Crystal record: ScIn2Ga3Al6P12 (P1)

ScIn2Ga3Al6P12 was built from GaAlN2 (Pmc21; itself made from GaN by substitution) by replacing N by P, then making a 1 + 1 superlattice of Ga and In (001) planes ({0001} on the underlying hexagonal axes), then replacing 33.3% of the In by Sc in an ordered pattern.

Method
LDA: plane-wave DFT (Quantum ESPRESSO), gave the structure
HSE06: hybrid DFT (VASP), at the LDA geometry

Computing times, on virtual CPUs of a shared server
Method | k-points | One run
LDA (Quantum ESPRESSO) | 3×3×3 | 5.7 min on 16 CPUs
r2SCAN (VASP) | 3×3×3 | not given
HSE06 (VASP) | 2×2×2 | not given
One run is the wall time to compute the 24-atom cell from scratch, at fixed geometry with those k-points, plus any analysis of its bands, orbitals and charges, which differs between methods.

The formation energy's elemental references include orthorhombic P.

Structure
The crystal is triclinic (P1). Its primitive cell in extended XYZ format, in Å:
24
Lattice="-0.0177 6.4191 3.8634 6.7789 -0.0069 3.8644 6.762 6.4148 -3.8667" pbc="T T T"
P 9.163 10.511 0.031
P 9.132 10.49 3.795
P 2.357 4.061 0.003
P 7.868 7.079 1.933
P 7.871 7.088 5.792
P 7.86 7.092 -1.93
P 12.321 10.465 1.941
P 5.502 10.502 1.94
P 5.558 4.04 1.927
P 11.28 7.247 -0.009
P 4.497 7.252 0.014
P 4.509 7.245 3.866
Al 2.27 6.431 3.864
Al 9.046 6.408 0.002
Al 9.045 6.398 3.861
Al 4.545 3.209 3.866
Al 11.281 9.625 3.872
Al 4.513 3.203 0.001
Sc 7.833 9.597 1.899
In 7.904 3.183 1.895
In 1.118 3.188 1.964
Ga 5.605 6.409 5.799
Ga 5.578 6.433 -1.93
Ga 5.599 6.397 1.934

Stability
At 0 K, the machine-learned potential PET-OMat-S finds no imaginary vibration at the zone centre.

Properties
Property | Method and value
Band gap (eV) | LDA gives 1.43, HSE06 gives 2.34
Formation energy (eV/atom) | LDA gives −0.483
Volume per atom (Å³) | LDA gives 21.03

In LDA the gap is direct in this ordered cell; the valence edge is mainly P p.